Relaxed structures: HfSn3O8

Hydrostatic pressure was applied to HfSn3O8. The atoms and the lattice relaxed at each pressure.

HfSn3O8 (P-42m), unstable to distortion according to a learned potential, relaxed in r2SCAN (our DFT code):
{"group": "P-42m", "cell": {"a": 5.036, "c": 5.357}, "sites": [["Hf", "1a", 0, 0, 0], ["O", "4n", 0.2342, 0.2342, 0.318], ["O", "4n", 0.2566, 0.2566, 0.8187], ["Sn", "1d", 0.5, 0.5, 0], ["Sn", "2f", 0, 0.5, 0.5]]}

HfSn3O8 (P-42m), unstable to distortion according to a learned potential, relaxed in SCAN (VASP):
{"group": "P-42m", "cell": {"a": 5.017, "c": 5.32}, "sites": [["Hf", "1a", 0, 0, 0], ["O", "4n", 0.2361, 0.2361, 0.3154], ["O", "4n", 0.2549, 0.2549, 0.8175], ["Sn", "1d", 0.5, 0.5, 0], ["Sn", "2f", 0, 0.5, 0.5]]}

HfSn3O8 (P-42m), unstable to distortion according to a learned potential, relaxed in revPBE (SIESTA):
{"group": "P-42m", "cell": {"a": 5.152, "c": 5.488}, "sites": [["Hf", "1a", 0, 0, 0], ["O", "4n", 0.2356, 0.2356, 0.3122], ["O", "4n", 0.253, 0.253, 0.8188], ["Sn", "1d", 0.5, 0.5, 0], ["Sn", "2f", 0, 0.5, 0.5]]}

HfSn3O8 (P-42m), at 2 GPa, relaxed in r2SCAN (our DFT code):
{"group": "P-42m", "cell": {"a": 5.024, "c": 5.321}, "sites": [["Hf", "1a", 0, 0, 0], ["O", "4n", 0.2338, 0.2338, 0.3162], ["O", "4n", 0.2569, 0.2569, 0.8165], ["Sn", "1d", 0.5, 0.5, 0], ["Sn", "2f", 0, 0.5, 0.5]]}

HfSn3O8 (P-42m), at 2 GPa, relaxed in PBEsol (our DFT code):
{"group": "P-42m", "cell": {"a": 5.028, "c": 5.299}, "sites": [["Hf", "1a", 0, 0, 0], ["O", "4n", 0.232, 0.232, 0.3117], ["O", "4n", 0.257, 0.257, 0.8131], ["Sn", "1d", 0.5, 0.5, 0], ["Sn", "2f", 0, 0.5, 0.5]]}

HfSn3O8 (P-42m), at 2 GPa, relaxed in SCAN (VASP):
{"group": "P-42m", "cell": {"a": 5.005, "c": 5.29}, "sites": [["Hf", "1a", 0, 0, 0], ["O", "4n", 0.2359, 0.2359, 0.3139], ["O", "4n", 0.2551, 0.2551, 0.8158], ["Sn", "1d", 0.5, 0.5, 0], ["Sn", "2f", 0, 0.5, 0.5]]}

HfSn3O8 (P-42m), at 2 GPa, relaxed in revPBE (SIESTA):
{"group": "P-42m", "cell": {"a": 5.137, "c": 5.444}, "sites": [["Hf", "1a", 0, 0, 0], ["O", "4n", 0.2349, 0.2349, 0.3102], ["O", "4n", 0.2535, 0.2535, 0.8162], ["Sn", "1d", 0.5, 0.5, 0], ["Sn", "2f", 0, 0.5, 0.5]]}

HfSn3O8 (P-42m), at 4 GPa, relaxed in r2SCAN (our DFT code):
{"group": "P-42m", "cell": {"a": 5.012, "c": 5.29}, "sites": [["Hf", "1a", 0, 0, 0], ["O", "4n", 0.2334, 0.2334, 0.3146], ["O", "4n", 0.2573, 0.2573, 0.8146], ["Sn", "1d", 0.5, 0.5, 0], ["Sn", "2f", 0, 0.5, 0.5]]}

HfSn3O8 (P-42m), at 4 GPa, relaxed in PBEsol (our DFT code):
{"group": "P-42m", "cell": {"a": 5.016, "c": 5.269}, "sites": [["Hf", "1a", 0, 0, 0], ["O", "4n", 0.2317, 0.2317, 0.3102], ["O", "4n", 0.2573, 0.2573, 0.8113], ["Sn", "1d", 0.5, 0.5, 0], ["Sn", "2f", 0, 0.5, 0.5]]}

HfSn3O8 (P-42m), at 4 GPa, relaxed in SCAN (VASP):
{"group": "P-42m", "cell": {"a": 4.993, "c": 5.26}, "sites": [["Hf", "1a", 0, 0, 0], ["O", "4n", 0.2355, 0.2355, 0.3124], ["O", "4n", 0.2555, 0.2555, 0.8139], ["Sn", "1d", 0.5, 0.5, 0], ["Sn", "2f", 0, 0.5, 0.5]]}

HfSn3O8 (P-42m), at 4 GPa, relaxed in revPBE (SIESTA):
{"group": "P-42m", "cell": {"a": 5.122, "c": 5.402}, "sites": [["Hf", "1a", 0, 0, 0], ["O", "4n", 0.2343, 0.2343, 0.3083], ["O", "4n", 0.254, 0.254, 0.8138], ["Sn", "1d", 0.5, 0.5, 0], ["Sn", "2f", 0, 0.5, 0.5]]}

HfSn3O8 (P-42m), at 6 GPa, relaxed in r2SCAN (our DFT code):
{"group": "P-42m", "cell": {"a": 5.001, "c": 5.261}, "sites": [["Hf", "1a", 0, 0, 0], ["O", "4n", 0.2331, 0.2331, 0.3131], ["O", "4n", 0.2576, 0.2576, 0.8127], ["Sn", "1d", 0.5, 0.5, 0], ["Sn", "2f", 0, 0.5, 0.5]]}

HfSn3O8 (P-42m), at 6 GPa, relaxed in PBEsol (our DFT code):
{"group": "P-42m", "cell": {"a": 5.004, "c": 5.242}, "sites": [["Hf", "1a", 0, 0, 0], ["O", "4n", 0.2314, 0.2314, 0.3089], ["O", "4n", 0.2577, 0.2577, 0.8096], ["Sn", "1d", 0.5, 0.5, 0], ["Sn", "2f", 0, 0.5, 0.5]]}

HfSn3O8 (P-42m), at 6 GPa, relaxed in SCAN (VASP):
{"group": "P-42m", "cell": {"a": 4.982, "c": 5.232}, "sites": [["Hf", "1a", 0, 0, 0], ["O", "4n", 0.2352, 0.2352, 0.3109], ["O", "4n", 0.2558, 0.2558, 0.8121], ["Sn", "1d", 0.5, 0.5, 0], ["Sn", "2f", 0, 0.5, 0.5]]}

HfSn3O8 (P-42m), at 6 GPa, relaxed in revPBE (SIESTA):
{"group": "P-42m", "cell": {"a": 5.108, "c": 5.367}, "sites": [["Hf", "1a", 0, 0, 0], ["O", "4n", 0.2339, 0.2339, 0.3067], ["O", "4n", 0.2545, 0.2545, 0.8117], ["Sn", "1d", 0.5, 0.5, 0], ["Sn", "2f", 0, 0.5, 0.5]]}
